Relaxed structures: Hg2STe

Films of Hg2STe with (11-20) faces were cut to different thicknesses. Each has the bulk's composition, and bare surfaces. Indices refer to the conventional cell of the ordered crystal (R3m). On the cubic axes of the simpler crystal in which S and Te aren't told apart, (11-20) is of the type {110}. The in-plane lattice was held at the bulk's, and all atoms relaxed.

Hg2STe (R3m), relaxed in LDA (GPAW):
{"group": "R3m", "cell": {"a": 4.328, "c": 21.315}, "sites": [["Hg", "3a", 0, 0, 0.5086], ["Hg", "3a", 0, 0, 0.9926], ["S", "3a", 0, 0, 0.6259], ["Te", "3a", 0, 0, 0.1229]]}

The (11-20) surface of Hg2STe (R3m), 4.3 Å film, relaxed in LDA (GPAW):
8
Lattice="7.5314 -0.0013 0 -2.4857 7.0717 0 0 0 15.1706" pbc="T T F"
Te 3.94 2.556 6.09
S -1.032 6.034 6.509
Hg 3.522 0.122 7.246
Hg 6.167 3.661 7.203
Hg 2.279 3.657 7.924
Hg 7.409 0.125 7.968
S 0.211 2.498 8.661
Te 2.697 6.092 9.081

The (11-20) surface of Hg2STe (R3m), 4.3 Å film, relaxed in PBE (CP2K):
8
Lattice="7.8092 -0.0022 0 -2.5782 7.3351 0 0 0 15.1706" pbc="T T F"
Te 4.089 2.649 6.048
S -1.079 6.264 6.482
Hg 3.645 0.106 7.22
Hg 6.404 3.812 7.196
Hg 7.693 0.145 7.975
Hg 2.356 3.774 7.95
S 0.21 2.596 8.688
Te 2.8 6.316 9.122

The (11-20) surface of Hg2STe (R3m), 6.5 Å film, relaxed in LDA (GPAW):
12
Lattice="7.5314 -0.0013 0 -2.4857 7.0717 0 0 0 17.3412" pbc="T T F"
Te 3.786 2.727 6.183
S -1.196 6.089 6.514
Hg 3.424 0.15 6.89
Hg 6.181 3.671 7.071
S 0.209 2.513 8.671
Hg 2.682 3.313 8.671
Te 2.69 6.106 8.671
Hg -2.203 6.983 8.671
Hg 6.181 3.671 10.27
Hg 3.424 0.15 10.451
S -1.196 6.089 10.827
Te 3.786 2.727 11.158

The (11-20) surface of Hg2STe (R3m), 6.5 Å film, relaxed in PBE (CP2K):
12
Lattice="7.8092 -0.0022 0 -2.5782 7.3351 0 0 0 17.3412" pbc="T T F"
Te 3.935 2.821 6.102
S -1.241 6.316 6.448
Hg 3.543 0.139 6.787
Hg 6.432 3.812 6.99
S 0.198 2.617 8.671
Hg 2.762 3.457 8.671
Te 2.771 6.352 8.671
Hg -2.28 7.228 8.671
Hg 6.432 3.812 10.352
Hg 3.543 0.139 10.555
S -1.241 6.316 10.893
Te 3.935 2.821 11.239

The (11-20) surface of Hg2STe (R3m), 8.7 Å film, relaxed in LDA (GPAW):
16
Lattice="7.5314 -0.0013 0 -2.4857 7.0717 0 0 0 19.5118" pbc="T T F"
Te 3.89 2.651 6.034
S -1.148 6.081 6.595
Hg 3.457 0.183 7.075
Hg 6.119 3.676 7.229
Hg 2.454 3.43 8.226
Hg 0.121 0.046 8.488
S 0.143 2.57 8.799
Te 2.624 6.11 8.9
Te 3.867 2.574 10.612
S -1.099 6.106 10.712
Hg -1.121 3.582 11.024
Hg 1.211 6.966 11.286
Hg 7.361 0.14 12.282
Hg 2.215 3.719 12.437
S 0.095 2.545 12.916
Te 2.647 6.186 13.478

The (11-20) surface of Hg2STe (R3m), 8.7 Å film, relaxed in PBE (CP2K):
16
Lattice="7.8092 -0.0022 0 -2.5782 7.3351 0 0 0 19.5118" pbc="T T F"
Te 4.068 2.698 5.881
S -1.144 6.275 6.379
Hg 3.616 0.127 6.966
Hg 6.385 3.808 7.092
Hg 2.453 3.632 7.993
Hg 0.009 0.149 8.062
S 0.169 2.643 8.679
Te 2.752 6.332 8.879
Te 4.042 2.665 10.632
S -1.121 6.311 10.833
Hg -1.28 3.816 11.45
Hg 1.164 7.3 11.519
Hg 7.674 0.141 12.42
Hg 2.327 3.794 12.546
S 0.145 2.608 13.133
Te 2.779 6.366 13.631
